Relaxed structures: Ag2ZnSiO4

In Ag2ZnSiO4, every Zn atom was replaced by Mg or Cu. Each began in the structure of Ag2ZnSiO4, and the atoms and the lattice relaxed within its symmetry.

Ag2ZnSiO4 (I-4), relaxed in PBEsol (VASP):
{"group": "I-4", "cell": {"a": 4.946, "c": 8.36}, "sites": [["Ag", "2a", 0, 0, 0], ["Ag", "2d", 0, 0.5, 0.75], ["O", "8g", 0.1579, 0.2762, 0.3623], ["Si", "2c", 0, 0.5, 0.25], ["Zn", "2b", 0, 0, 0.5]]}

Ag2ZnSiO4 (I-4), relaxed in AM05 (SIESTA):
{"group": "I-4", "cell": {"a": 4.985, "c": 8.256}, "sites": [["Ag", "2a", 0, 0, 0], ["Ag", "2d", 0, 0.5, 0.75], ["O", "8g", 0.1585, 0.2759, 0.3628], ["Si", "2c", 0, 0.5, 0.25], ["Zn", "2b", 0, 0, 0.5]]}

Ag2MgSiO4 (I-4), relaxed in r2SCAN (VASP):
{"group": "I-4", "cell": {"a": 4.96, "c": 8.417}, "sites": [["Ag", "2a", 0, 0, 0], ["Ag", "2d", 0, 0.5, 0.75], ["Mg", "2b", 0, 0, 0.5], ["O", "8g", 0.1491, 0.2755, 0.3624], ["Si", "2c", 0, 0.5, 0.25]]}

Ag2CuSiO4 (I-4), spin-polarized, relaxed in PBEsol (VASP):
{"group": "I-4", "cell": {"a": 4.838, "c": 8.66}, "sites": [["Ag", "2a", 0, 0, 0], ["Ag", "2d", 0, 0.5, 0.75], ["Cu", "2b", 0, 0, 0.5], ["O", "8g", 0.164, 0.2744, 0.3593], ["Si", "2c", 0, 0.5, 0.25]]}

Ag2CuSiO4 (I-4), spin-polarized, relaxed in AM05 (SIESTA):
{"group": "I-4", "cell": {"a": 4.91, "c": 8.482}, "sites": [["Ag", "2a", 0, 0, 0], ["Ag", "2d", 0, 0.5, 0.75], ["Cu", "2b", 0, 0, 0.5], ["O", "8g", 0.1654, 0.2769, 0.3607], ["Si", "2c", 0, 0.5, 0.25]]}
